Ga2Al2Sb3As (Pmm2)

Ga2Al2Sb3As was derived from Ga2Al2P3As (Pmm2; itself made from GaAlP2 by substitution) by replacing P by Sb.

How was it computed?
r2SCAN: meta-GGA DFT (our DFT code), gave the structure
HSE06: hybrid DFT (VASP), at the r2SCAN geometry
PBEsol: plane-wave DFT (VASP), relaxed for itself

Computing times, on virtual CPUs of a shared AMD EPYC server
Method | k-points | One run
r2SCAN (our DFT code) | 6×6×2 | 73 s on 1 CPU
r2SCAN (VASP) | 6×6×2 | not given
PBEsol (VASP) | 6×6×2 | not given
MN15-L (VASP) | 6×6×2 | not given
r2SCAN+SOC (our DFT code) | 6×6×2 | 7.8 min on 8 CPUs
HSE06 (VASP) | 10×10×4 | not given
HISS (our DFT code) | 3×3×1 | 64 s on 1 CPU
One run is the wall time to compute the 8-atom cell from scratch, at fixed geometry with those k-points, plus any analysis of its bands, orbitals and charges, which differs between methods. HSE06 (VASP) takes its exact exchange from every second k-point along each axis.

Spin-orbit coupling is left out of the properties listed below, though the crystal holds Sb. The hardness isn't simulated, but is estimated as 0.151 times the shear modulus, by Teter's empirical rule. In tests on known covalent crystals, that was typically within 20% of the measured hardness, and at times 50% off. It leaves out the hardening of real samples by alloying, dopants and other defects.

What does the calculation predict?
Property | Method and value
Band gap (eV) | r2SCAN gives 0.51, HSE06 gives 0.85, PBEsol gives 0.17
Formation energy (eV/atom) | r2SCAN gives −0.294, PBEsol gives −0.152
Volume per atom (Å³) | r2SCAN gives 27.50, PBEsol gives 27.37
Bulk modulus (GPa) | PBEsol gives 56
Vickers hardness estimate (GPa) | PBEsol gives 4.7
Harmonic-mean electron mass (m_e) | r2SCAN gives 0.132

In r2SCAN the gap is indirect; the valence edge is mainly Sb p. The hybrid HISS in our DFT code disagrees on the band gap, giving 1.12 eV.

What is known of its stability?
At 0 K, PBEsol finds no imaginary vibration at the zone centre.

Where are the atoms?
The crystal is orthorhombic (Pmm2). Its primitive cell in extended XYZ format, in Å:
8
Lattice="4.276 0 0 0 4.2725 0 0 0 12.0442" pbc="T T T"
Al 2.138 2.136 3.173
Al 2.138 2.136 8.981
Sb 0 2.136 1.608
Sb 0 2.136 7.413
Sb 2.138 0 10.552
Ga 0 0 0.061
Ga 0 0 5.862
As 2.138 0 4.503